Relaxed structures: TiNb2As

Films of TiNb2As were cut with (100) or (110) faces. Each has the bulk's composition, and bare surfaces. Indices refer to the conventional cell of the ordered crystal (I-4). The in-plane lattice was held at the bulk's, and all atoms relaxed.

TiNb2As (I-4), relaxed in PBEsol:
{"group": "I-4", "cell": {"a": 10.195, "c": 5.108}, "sites": [["As", "8g", 0.0274, 0.7109, 0.5133], ["Nb", "8g", 0.015, 0.6449, 0.0116], ["Nb", "8g", 0.0826, 0.098, 0.2306], ["Ti", "8g", 0.1926, 0.2195, 0.754]]}

The (100) surface of TiNb2As (I-4), 10.2 Å film, relaxed in r2SCAN:
32
Lattice="5.1489 0 0 0 10.284 0 0 0 22.8899" pbc="T T F"
As 2.406 7.355 6.591
Nb 4.998 6.882 6.91
Nb 4.239 1.031 7.407
Nb 1.2 9.56 7.665
Nb 2.637 5.019 7.878
As 0.077 4.588 8.11
Ti 1.323 2.303 8.471
Ti 3.801 8.386 8.588
Ti 1.2 6.965 9.248
As 2.772 0.436 9.4
Ti 3.799 2.928 9.514
Nb 0.159 0.101 10.002
Nb 3.747 5.956 10.277
Nb 1.332 4.208 10.558
As 5.045 8.047 11.203
Nb 2.457 8.774 11.166
Nb 2.457 1.51 11.724
As 5.045 2.236 11.687
Nb 1.332 6.076 12.332
Nb 3.747 4.328 12.613
Nb 0.159 10.183 12.888
Ti 3.799 7.356 13.376
As 2.772 9.848 13.49
Ti 1.2 3.319 13.642
Ti 3.801 1.898 14.302
Ti 1.323 7.981 14.418
As 0.077 5.696 14.779
Nb 2.637 5.265 15.012
Nb 1.2 0.724 15.225
Nb 4.239 9.253 15.482
Nb 4.998 3.402 15.979
As 2.406 2.929 16.299

The (100) surface of TiNb2As (I-4), 10.2 Å film, relaxed in PBEsol:
32
Lattice="5.108 0 0 0 10.1951 0 0 0 22.8899" pbc="T T F"
As 2.399 7.29 6.626
Nb 4.969 6.834 6.947
Nb 4.208 0.954 7.426
Nb 1.195 9.465 7.682
Nb 2.615 4.968 7.896
As 0.074 4.555 8.141
Ti 1.317 2.278 8.457
Ti 3.765 8.319 8.622
Ti 1.195 6.902 9.264
As 2.732 0.429 9.414
Ti 3.767 2.899 9.522
Nb 0.137 0.121 10.028
Nb 3.724 5.899 10.293
Nb 1.319 4.168 10.557
As 5.005 7.976 11.201
Nb 2.443 8.695 11.17
Nb 2.443 1.5 11.719
As 5.005 2.219 11.689
Nb 1.319 6.027 12.333
Nb 3.724 4.296 12.597
Nb 0.137 10.074 12.862
Ti 3.767 7.297 13.368
As 2.732 9.766 13.476
Ti 1.195 3.293 13.626
Ti 3.765 1.876 14.268
Ti 1.317 7.917 14.433
As 0.074 5.64 14.749
Nb 2.615 5.227 14.994
Nb 1.195 0.73 15.208
Nb 4.208 9.241 15.463
Nb 4.969 3.361 15.943
As 2.399 2.905 16.264

The (110) surface of TiNb2As (I-4), 14.4 Å film, relaxed in r2SCAN:
32
Lattice="5.1489 0 0 -2.5744 7.2719 0 0 0 26.1517" pbc="T T F"
As 0.078 1.774 6.789
Ti 1.171 6.935 6.802
Nb 2.627 2.271 6.936
Nb -0.055 4.383 7.301
As 2.544 4.873 7.416
Nb -1.214 7.094 8.11
Nb 3.788 1.319 9.249
Ti 1.285 2.835 9.167
Nb 1.2 5.846 9.584
Ti -1.287 4.334 9.688
Nb 1.41 0.11 10.794
As -0.066 2.317 11.303
As 2.668 5.417 11.83
Nb 2.528 2.762 11.855
Nb 0.079 4.812 12.179
Ti 3.84 0.235 12.38
Ti -1.309 7.037 13.772
Nb 0.079 2.459 13.972
As 2.668 1.855 14.322
Nb 2.528 4.51 14.297
As -0.066 4.955 14.849
Nb 1.41 7.162 15.358
Ti 3.862 2.938 16.464
Nb 1.2 1.426 16.567
Nb -1.361 5.953 16.902
Ti 1.285 4.437 16.985
Nb 3.934 0.177 18.042
As 2.544 2.399 18.736
Nb -0.055 2.889 18.851
Nb 2.627 5.001 19.216
Ti 1.171 0.337 19.35
As 0.078 5.497 19.363

The (110) surface of TiNb2As (I-4), 14.4 Å film, relaxed in PBEsol:
32
Lattice="5.108 0 0 -2.554 7.2091 0 0 0 26.1517" pbc="T T F"
As 0.082 1.758 6.847
Ti 1.142 6.882 6.844
Nb 2.612 2.266 6.994
Nb -0.053 4.341 7.335
As 2.523 4.841 7.446
Nb -1.207 7.03 8.157
Ti 1.269 2.822 9.21
Nb 3.767 1.302 9.284
Nb 1.194 5.8 9.606
Ti -1.277 4.279 9.699
Nb 1.402 0.101 10.804
As -0.065 2.274 11.334
As 2.649 5.353 11.824
Nb 2.505 2.717 11.872
Nb 0.082 4.758 12.167
Ti 3.806 0.211 12.405
Ti -1.301 6.998 13.746
Nb 0.082 2.451 13.985
As 2.649 1.856 14.328
Nb 2.505 4.492 14.279
As -0.065 4.935 14.818
Nb 1.402 7.108 15.348
Nb 1.194 1.409 16.545
Ti 3.831 2.93 16.452
Ti 1.269 4.387 16.941
Nb -1.341 5.907 16.868
Nb 3.901 0.179 17.995
As 2.523 2.368 18.705
Nb -0.053 2.868 18.816
Nb 2.612 4.943 19.157
Ti 1.142 0.327 19.308
As 0.082 5.451 19.305
